Ge8STe7 (Pmmm)

Ge8STe7 was derived from Pb8STe7 (Pmmm; itself made from Pb4SSe3 by substitution) by replacing Pb by Ge.

How was it computed?
PBEsol: plane-wave DFT (VASP), gave the structure
PET-OMAD-S: machine-learned potential, relaxed for itself

Computing times, on virtual CPUs of a shared server
Method | k-points | One run
PBEsol (VASP) | 8×4×3 | 3.2 min on 8 CPUs
PET-OMAD-S | n/a | under 1 s on 1 CPU
One run is the wall time to compute the 16-atom cell from scratch, at fixed geometry with those k-points, plus any analysis of its bands, orbitals and charges, which differs between methods.

A machine-learned potential finds that this structure, once disturbed, distorts and gains at least 27 meV per atom. Spin-orbit coupling is left out of the properties listed below, though the crystal holds Te. The formation energy's elemental references include the S8 molecule.

Where are the atoms?
The crystal is orthorhombic (Pmmm). Its primitive cell in POSCAR format:
Ge8STe7
1.0
4.1357 0 0
0 8.2623 0
0 0 11.6714
S Te Ge
1 7 8
Direct
0 0 0.5
0.5 0.2498 0.2507
0 0 0
0.5 0.2498 0.7493
0 0.5 0.5
0.5 0.7502 0.2507
0 0.5 0
0.5 0.7502 0.7493
0 0 0.2631
0.5 0.2484 0
0 0 0.7369
0.5 0.2305 0.5
0 0.5 0.2518
0.5 0.7516 0
0 0.5 0.7482
0.5 0.7695 0.5

What is known of its stability?
At 0 K, PET-OMAD-S finds it unstable, with imaginary vibration at the zone centre (down to 117i cm⁻¹).

What does the calculation predict?
Method | Band gap (eV) | Formation energy (eV/atom) | Volume per atom (Å³) | Bulk modulus (GPa)
PBEsol | 0.06 | −0.087 | 24.93 | n/a
PET-OMAD-S | n/a | −0.097 | 24.89 | 59

The PBEsol gap is so narrow that the bands may be crossed or inverted. The hybrid HSE06@PBE in the program GPAW has no result, as it needs a gap in the underlying bands, and they have none.